Relaxed structures: Sc2Ge2O7

In Sc2Ge2O7, one Sc atom in 6 was replaced by As or Rh. All runs used one cell of 33 atoms, in which the atoms and the lattice relaxed.

As substituting for Sc in Sc2Ge2O7 (C2/m), 1 in 6, relaxed in HSE06:
33
Lattice="-5.6182 -0.0247 -4.8196 -4.3725 -4.3166 4.7448 -4.3693 4.3582 4.7859" pbc="T T T"
Ge -4.675 0.028 -2.793
O -6.151 0.608 -2.059
Ge -7.836 0.128 -1.971
O -3.625 -0.009 -1.375
O -8.472 1.52 -1.217
O -7.968 -1.387 -1.069
Sc -6.671 -2.663 -0.112
As -6.166 2.651 0.041
O -8.548 -2.983 0.866
O -5.365 -1.38 0.882
O -5.086 1.484 1.048
O -9.677 -0.089 1.148
O -2.828 -0.077 1.202
O -9.249 2.909 1.173
Ge -5.645 -0.009 1.919
O -7.321 0.186 2.214
Ge -8.998 0.11 2.751
O -11.077 0.084 3.283
O -4.852 -0.151 3.443
O -5.7 -2.958 3.674
O -5.846 2.803 3.686
O -9.085 1.509 3.786
O -8.963 -1.343 3.872
Sc -7.518 -2.783 4.711
Sc -4.318 -1.681 4.693
Sc -4.458 1.648 4.738
Sc -7.696 2.672 4.73
O -6.286 -1.512 5.711
O -6.466 1.328 5.662
O -10.423 -0.134 5.894
Ge -6.517 -0.079 6.688
O -8.061 -0.049 7.472
Ge -9.781 -0.079 7.568

As substituting for Sc in Sc2Ge2O7 (C2/m), 1 in 6, relaxed in PBEsol:
33
Lattice="-5.597 -0.0204 -4.8233 -4.3455 -4.3074 4.7399 -4.3468 4.3511 4.7787" pbc="T T T"
Ge -4.647 0.035 -2.785
Ge -7.805 0.136 -1.963
O -6.106 0.639 -1.999
O -3.564 -0.019 -1.381
O -8.407 1.553 -1.194
O -7.934 -1.397 -1.069
Sc -6.634 -2.654 -0.1
As -6.178 2.646 -0.026
O -8.506 -2.951 0.867
O -5.316 -1.395 0.882
O -5.029 1.493 1.029
O -9.675 -0.083 1.13
O -2.807 -0.079 1.202
O -9.217 2.908 1.16
Ge -5.593 0.008 1.901
O -7.289 0.253 2.103
Ge -8.941 0.117 2.722
O -11.026 0.047 3.308
O -4.814 -0.138 3.446
O -5.672 -2.933 3.663
O -5.834 2.764 3.672
O -8.886 -1.347 3.832
O -9.049 1.529 3.759
Sc -7.488 -2.773 4.702
Sc -4.296 -1.692 4.681
Sc -4.445 1.65 4.736
Sc -7.661 2.661 4.732
O -6.245 -1.543 5.713
O -6.446 1.323 5.664
O -10.399 -0.107 5.862
Ge -6.487 -0.099 6.689
Ge -9.765 -0.084 7.547
O -8.022 -0.068 7.515

As substituting for Sc in Sc2Ge2O7 (C2/m), 1 in 6, relaxed in r2SCAN:
33
Lattice="-5.6365 -0.025 -4.8267 -4.3708 -4.3015 4.7328 -4.3708 4.3513 4.7784" pbc="T T T"
Ge -4.69 0.027 -2.789
Ge -7.849 0.142 -1.987
O -6.161 0.629 -2.049
O -3.632 -0.015 -1.379
O -8.497 1.541 -1.247
O -7.982 -1.379 -1.087
Sc -6.681 -2.648 -0.123
As -6.179 2.638 0.029
O -8.554 -2.97 0.856
O -5.364 -1.378 0.879
O -9.688 -0.089 1.12
O -5.076 1.488 1.05
O -2.817 -0.078 1.193
O -9.285 2.905 1.163
Ge -5.65 -0.003 1.913
O -7.33 0.214 2.178
Ge -9.007 0.116 2.722
O -11.092 0.08 3.268
O -4.861 -0.148 3.44
O -5.71 -2.939 3.647
O -5.863 2.783 3.661
O -8.964 -1.338 3.843
O -9.1 1.519 3.757
Sc -7.523 -2.767 4.69
Sc -4.315 -1.686 4.68
Sc -4.468 1.646 4.724
Sc -7.705 2.66 4.72
O -6.284 -1.519 5.71
O -6.477 1.317 5.655
O -10.425 -0.119 5.865
Ge -6.527 -0.087 6.689
Ge -9.79 -0.075 7.542
O -8.064 -0.039 7.493

Rh substituting for Sc in Sc2Ge2O7 (C2/m), 1 in 6, relaxed in HSE06:
{"group": "C2", "cell": {"a": 12.873, "b": 8.68, "c": 7.263, "beta": 90.73}, "sites": [["Ge", "4c", 0.0622, 0.6621, 0.7885], ["Ge", "4c", 0.1102, 0.1719, 0.8772], ["Ge", "4c", 0.2182, 0.166, 0.46], ["O", "2a", 0, 0.2133, 0], ["O", "4c", 0.0007, 0.4946, 0.282], ["O", "4c", 0.0103, 0.8261, 0.2738], ["O", "4c", 0.0559, 0.1595, 0.6535], ["O", "4c", 0.1046, 0.6569, 0.0209], ["O", "4c", 0.147, 0.3339, 0.4043], ["O", "4c", 0.1556, 0.9964, 0.3929], ["O", "4c", 0.1719, 0.0023, 0.9451], ["O", "4c", 0.1805, 0.7018, 0.6877], ["O", "4c", 0.1837, 0.334, 0.938], ["O", "4c", 0.2261, 0.6597, 0.3187], ["Rh", "2b", 0, 0.34, 0.5], ["Sc", "2b", 0, 0.9687, 0.5], ["Sc", "4c", 0.1637, 0.8521, 0.1653], ["Sc", "4c", 0.1642, 0.4715, 0.1699]]}

Rh substituting for Sc in Sc2Ge2O7 (C2/m), 1 in 6, relaxed in PBEsol:
{"group": "C2", "cell": {"a": 12.844, "b": 8.662, "c": 7.266, "beta": 90.23}, "sites": [["Ge", "4c", 0.0626, 0.661, 0.7905], ["Ge", "4c", 0.1108, 0.1728, 0.8768], ["Ge", "4c", 0.2171, 0.1651, 0.4618], ["O", "2a", 0, 0.223, 0], ["O", "4c", 0.0004, 0.4921, 0.2824], ["O", "4c", 0.0088, 0.8279, 0.2736], ["O", "4c", 0.0575, 0.1595, 0.6511], ["O", "4c", 0.1029, 0.6555, 0.0257], ["O", "4c", 0.147, 0.3362, 0.4056], ["O", "4c", 0.1551, 0.993, 0.3944], ["O", "4c", 0.1716, 0.0011, 0.946], ["O", "4c", 0.1845, 0.7035, 0.6969], ["O", "4c", 0.1851, 0.3365, 0.9358], ["O", "4c", 0.2248, 0.6588, 0.3178], ["Rh", "2b", 0, 0.3402, 0.5], ["Sc", "2b", 0, 0.9676, 0.5], ["Sc", "4c", 0.1627, 0.8519, 0.1661], ["Sc", "4c", 0.1648, 0.4696, 0.1701]]}

Rh substituting for Sc in Sc2Ge2O7 (C2/m), 1 in 6, relaxed in r2SCAN:
{"group": "C2", "cell": {"a": 12.881, "b": 8.661, "c": 7.285, "beta": 90.94}, "sites": [["Ge", "4c", 0.0631, 0.6617, 0.7893], ["Ge", "4c", 0.1093, 0.1729, 0.8778], ["Ge", "4c", 0.219, 0.1653, 0.4602], ["O", "2a", 0, 0.2212, 0], ["O", "4c", 0.0006, 0.494, 0.2809], ["O", "4c", 0.0095, 0.8266, 0.2728], ["O", "4c", 0.0554, 0.1584, 0.6546], ["O", "4c", 0.1046, 0.6563, 0.0217], ["O", "4c", 0.1476, 0.3342, 0.4055], ["O", "4c", 0.1559, 0.995, 0.3947], ["O", "4c", 0.1709, 0.0026, 0.9459], ["O", "4c", 0.1821, 0.7026, 0.6917], ["O", "4c", 0.1844, 0.3351, 0.9353], ["O", "4c", 0.2245, 0.6588, 0.3197], ["Rh", "2b", 0, 0.3401, 0.5], ["Sc", "2b", 0, 0.9677, 0.5], ["Sc", "4c", 0.1632, 0.8522, 0.1661], ["Sc", "4c", 0.1644, 0.47, 0.1697]]}
